Relaxed structures: Ti2C

Superlattices of Ti2C and Nb2C were built with (0001) interfaces. Each has n planes of Ti and then n of Nb, and n was varied. Each stands free: its atoms and lattice relaxed, so the two kinds of layer share one in-plane lattice. The two pure crystals are given unstrained, in the same structure.

Ti2C (P-3m1), relaxed in PBEsol+D3(BJ)-ATM (our DFT code):
{"group": "P-3m1", "cell": {"a": 3.003, "c": 4.81}, "sites": [["C", "1a", 0, 0, 0], ["Ti", "2d", "1/3", "2/3", 0.2407]]}

TiNbC (P3m1), 1 + 1 superlattice, relaxed in r2SCAN (our DFT code):
{"group": "P3m1", "cell": {"a": 3.083, "c": 4.934}, "sites": [["C", "1a", 0, 0, 0.9938], ["Nb", "1b", "1/3", "2/3", 0.2514], ["Ti", "1c", "2/3", "1/3", 0.7548]]}

TiNbC (P3m1), 1 + 1 superlattice, relaxed in PBEsol (VASP):
{"group": "P3m1", "cell": {"a": 3.057, "c": 4.894}, "sites": [["C", "1a", 0, 0, 0.9937], ["Nb", "1b", "1/3", "2/3", 0.2514], ["Ti", "1c", "2/3", "1/3", 0.7549]]}

TiNbC (P3m1), 1 + 1 superlattice, relaxed in PBEsol+D3(BJ)-ATM (our DFT code):
{"group": "P3m1", "cell": {"a": 3.033, "c": 4.848}, "sites": [["C", "1a", 0, 0, 0.993], ["Nb", "1b", "1/3", "2/3", 0.2539], ["Ti", "1c", "2/3", "1/3", 0.7531]]}

TiNbC (P3m1), 1 + 1 superlattice, relaxed in HSE06 (our DFT code):
{"group": "P3m1", "cell": {"a": 3.064, "c": 4.918}, "sites": [["C", "1a", 0, 0, 0.9933], ["Nb", "1b", "1/3", "2/3", 0.2515], ["Ti", "1c", "2/3", "1/3", 0.7552]]}

TiNbC (P-3m1), 2 + 2 superlattice, relaxed in PBEsol (VASP):
{"group": "P-3m1", "cell": {"a": 3.066, "c": 9.818}, "sites": [["C", "2c", 0, 0, 0.2549], ["Nb", "2d", "1/3", "2/3", 0.8725], ["Ti", "2d", "1/3", "2/3", 0.3729]]}

TiNbC (P-3m1), 2 + 2 superlattice, relaxed in PBEsol+D3(BJ)-ATM (our DFT code):
{"group": "P-3m1", "cell": {"a": 3.041, "c": 9.72}, "sites": [["C", "2c", 0, 0, 0.2562], ["Nb", "2d", "1/3", "2/3", 0.8726], ["Ti", "2d", "1/3", "2/3", 0.3752]]}

TiNbC (P-3m1), 2 + 2 superlattice, relaxed in HSE06 (our DFT code):
{"group": "P-3m1", "cell": {"a": 3.077, "c": 9.856}, "sites": [["C", "2c", 0, 0, 0.2544], ["Nb", "2d", "1/3", "2/3", 0.8729], ["Ti", "2d", "1/3", "2/3", 0.3713]]}

TiNbC (P3m1), 3 + 3 superlattice, relaxed in r2SCAN (our DFT code):
{"group": "P3m1", "cell": {"a": 3.097, "c": 14.819}, "sites": [["C", "1a", 0, 0, 0.3346], ["C", "1a", 0, 0, 0.6681], ["C", "1a", 0, 0, 0.996], ["Nb", "1b", "1/3", "2/3", 0.0808], ["Nb", "1b", "1/3", "2/3", 0.4199], ["Nb", "1c", "2/3", "1/3", 0.25], ["Ti", "1b", "1/3", "2/3", 0.7452], ["Ti", "1c", "2/3", "1/3", 0.5874], ["Ti", "1c", "2/3", "1/3", 0.9179]]}

TiNbC (P3m1), 3 + 3 superlattice, relaxed in PBEsol (VASP):
{"group": "P3m1", "cell": {"a": 3.07, "c": 14.707}, "sites": [["C", "1a", 0, 0, 0.3349], ["C", "1a", 0, 0, 0.6679], ["C", "1a", 0, 0, 0.9957], ["Nb", "1b", "1/3", "2/3", 0.0807], ["Nb", "1b", "1/3", "2/3", 0.4198], ["Nb", "1c", "2/3", "1/3", 0.2504], ["Ti", "1b", "1/3", "2/3", 0.7455], ["Ti", "1c", "2/3", "1/3", 0.5875], ["Ti", "1c", "2/3", "1/3", 0.9175]]}

TiNbC (P3m1), 3 + 3 superlattice, relaxed in PBEsol+D3(BJ)-ATM (our DFT code):
{"group": "P3m1", "cell": {"a": 3.045, "c": 14.565}, "sites": [["C", "1a", 0, 0, 0.3353], ["C", "1a", 0, 0, 0.6683], ["C", "1a", 0, 0, 0.9946], ["Nb", "1b", "1/3", "2/3", 0.0807], ["Nb", "1b", "1/3", "2/3", 0.4211], ["Nb", "1c", "2/3", "1/3", 0.2499], ["Ti", "1b", "1/3", "2/3", 0.7469], ["Ti", "1c", "2/3", "1/3", 0.5874], ["Ti", "1c", "2/3", "1/3", 0.9157]]}

TiNbC (P3m1), 3 + 3 superlattice, relaxed in HSE06 (our DFT code):
{"group": "P3m1", "cell": {"a": 3.079, "c": 14.765}, "sites": [["C", "1a", 0, 0, 0.3344], ["C", "1a", 0, 0, 0.6681], ["C", "1a", 0, 0, 0.9961], ["Nb", "1b", "1/3", "2/3", 0.0806], ["Nb", "1b", "1/3", "2/3", 0.4194], ["Nb", "1c", "2/3", "1/3", 0.2502], ["Ti", "1b", "1/3", "2/3", 0.7451], ["Ti", "1c", "2/3", "1/3", 0.5875], ["Ti", "1c", "2/3", "1/3", 0.9185]]}

TiNbC (P-3m1), 4 + 4 superlattice, relaxed in r2SCAN (our DFT code):
{"group": "P-3m1", "cell": {"a": 3.099, "c": 19.787}, "sites": [["C", "1a", 0, 0, 0], ["C", "1b", 0, 0, 0.5], ["C", "2c", 0, 0, 0.2538], ["Nb", "2d", "1/3", "2/3", 0.0636], ["Nb", "2d", "1/3", "2/3", 0.8099], ["Ti", "2d", "1/3", "2/3", 0.3122], ["Ti", "2d", "1/3", "2/3", 0.5583]]}

TiNbC (P-3m1), 4 + 4 superlattice, relaxed in PBEsol (VASP):
{"group": "P-3m1", "cell": {"a": 3.072, "c": 19.639}, "sites": [["C", "1a", 0, 0, 0], ["C", "1b", 0, 0, 0.5], ["C", "2c", 0, 0, 0.254], ["Nb", "2d", "1/3", "2/3", 0.0634], ["Nb", "2d", "1/3", "2/3", 0.8097], ["Ti", "2d", "1/3", "2/3", 0.3126], ["Ti", "2d", "1/3", "2/3", 0.5585]]}

TiNbC (P-3m1), 4 + 4 superlattice, relaxed in PBEsol+D3(BJ)-ATM (our DFT code):
{"group": "P-3m1", "cell": {"a": 3.047, "c": 19.441}, "sites": [["C", "1a", 0, 0, 0], ["C", "1b", 0, 0, 0.5], ["C", "2c", 0, 0, 0.2552], ["Nb", "2d", "1/3", "2/3", 0.0641], ["Nb", "2d", "1/3", "2/3", 0.8093], ["Ti", "2d", "1/3", "2/3", 0.3144], ["Ti", "2d", "1/3", "2/3", 0.5591]]}

TiNbC (P-3m1), 4 + 4 superlattice, relaxed in HSE06 (our DFT code):
{"group": "P-3m1", "cell": {"a": 3.082, "c": 19.708}, "sites": [["C", "1a", 0, 0, 0], ["C", "1b", 0, 0, 0.5], ["C", "2c", 0, 0, 0.2537], ["Nb", "2d", "1/3", "2/3", 0.0634], ["Nb", "2d", "1/3", "2/3", 0.8097], ["Ti", "2d", "1/3", "2/3", 0.3117], ["Ti", "2d", "1/3", "2/3", 0.558]]}

Nb2C (P-3m1), relaxed in PBEsol+D3(BJ)-ATM (our DFT code):
{"group": "P-3m1", "cell": {"a": 3.088, "c": 4.909}, "sites": [["C", "1a", 0, 0, 0], ["Nb", "2d", "1/3", "2/3", 0.2516]]}
